Orthorhombic GaB2As2Sb from first principles

The starting structure is that of BAs (F-43m), with 1/3 of the As replaced by Sb and 1/3 of the B replaced by Ga in one ordered arrangement.

How was it computed?
We optimised the atoms and lattice with plane-wave r2SCAN in VASP, keeping the symmetry. For comparison we relaxed it with PBEsol (VASP) and the machine-learned potential PET-OMat-S.

Computing times, on virtual CPUs of a shared Intel Xeon server
Method | k-points | One run
r2SCAN (VASP) | 10×10×10 | not given
r2SCAN (GPAW) | 10×10×10 | 3.9 min on 8 CPUs
PBEsol (VASP) | 10×10×10 | not given
r2SCAN+rVV10 (VASP) | 10×10×10 | not given
mTASK (VASP) | 10×10×10 | not given
HSE06 (VASP) | 8×8×8 | not given
PET-OMat-S | n/a | under 1 s on 1 CPU
One run is the wall time to compute the 6-atom cell from scratch, at fixed geometry with those k-points, plus any analysis of its bands, orbitals and charges, which differs between methods. HSE06 (VASP) takes its exact exchange from every second k-point along each axis.

The density of states is a broadened average over interpolated bands, and can be 20% or more from the value at the Fermi level itself.

Where are the atoms?
The crystal is orthorhombic (Imm2). Its primitive cell in POSCAR format:
GaB2As2Sb
1.0
0 0 3.6388
-5.2601 0 0
-2.63 -5.6017 -1.8194
B Ga As Sb
2 1 2 1
Direct
0.1811 0.0784 0.3622
0.8189 0.4406 0.6378
0.5 0.7165 0
0.6865 0.2941 0.373
0.3135 0.667 0.627
0 0.0533 0

What is known of its stability?
At 0 K, PET-OMat-S finds no imaginary vibration in a supercell of 48 atoms. In r2SCAN it is unstable against its elements.

What does the calculation predict?
Property | r2SCAN | PBEsol | PET-OMat-S
Formation energy (eV/atom) | 0.091 | 0.154 | 0.159
Volume per atom (Å³) | 17.87 | 17.52 | 18.20
Bulk modulus (GPa) | n/a | n/a | 85
Density of states at E_F (states/eV per atom) | 0.07 | 0.18 | n/a

It has no band gap in r2SCAN. It has none in HSE06 either. TM in the program VASP has no result, as its relaxation didn't settle in 14 steps.